Relaxed structures: Bi2Sb2Se3Te3

Sheets with different numbers of (100) layers were taken from layered Bi2Sb2Se3Te3, stacked as in the bulk. Indices refer to the conventional cell of the ordered crystal (Cm). Each sheet stands free in vacuum, and its atoms and in-plane lattice relaxed.

Bi2Sb2Se3Te3 (Cm), relaxed in PBE+D3(BJ) (VASP):
{"group": "Cm", "cell": {"a": 19.588, "b": 4.207, "c": 7.281, "beta": 97.15}, "sites": [["Bi", "2a", 0.0987, 0.5, 0.1923], ["Bi", "2a", 0.4025, 0.5, 0.2906], ["Sb", "2a", 0.1061, 0, 0.704], ["Sb", "2a", 0.4014, 0, 0.8096], ["Se", "2a", 0.0042, 0, 0.9978], ["Se", "2a", 0.179, 0, 0.4007], ["Se", "2a", 0.1824, 0.5, 0.8866], ["Te", "2a", 0.0044, 0.5, 0.5107], ["Te", "2a", 0.3065, 0, 0.0969], ["Te", "2a", 0.3149, 0.5, 0.6108]]}

A sheet of Bi2Sb2Se3Te3 (Cm), 1 layer, relaxed in PBE+D3(BJ) (VASP):
10
Lattice="7.237 0 0 0 4.1774 0 0 0 20.3031" pbc="T T F"
Te 1.156 2.089 6.47
Te 4.891 0 6.643
Sb 6.115 2.089 8.35
Bi 2.347 0 8.353
Se 7.215 0 10.297
Te 3.68 2.089 10.321
Bi 1.149 2.089 12.197
Sb 4.829 0 12.372
Se 2.462 0 13.739
Se 5.96 2.089 13.844

A sheet of Bi2Sb2Se3Te3 (Cm), 2 layers, relaxed in PBE+D3(BJ) (VASP):
20
Lattice="7.2534 0 0 0 4.19 0 0 0 30.0213" pbc="T T F"
Te 1.156 2.095 6.437
Te 4.906 0 6.607
Bi 2.352 0 8.304
Sb 6.122 2.095 8.313
Se 7.233 0 10.257
Te 3.686 2.095 10.276
Bi 1.153 2.095 12.147
Sb 4.843 0 12.292
Se 2.466 0 13.702
Se 5.982 2.095 13.775
Te 7.212 0 16.244
Te 3.662 2.095 16.412
Sb 4.901 0 18.104
Bi 1.13 2.095 18.141
Te 2.478 0 20.091
Se 6.007 2.095 20.065
Bi 7.186 0 21.956
Sb 3.624 2.095 22.14
Se 1.248 2.095 23.494
Se 4.757 0 23.601
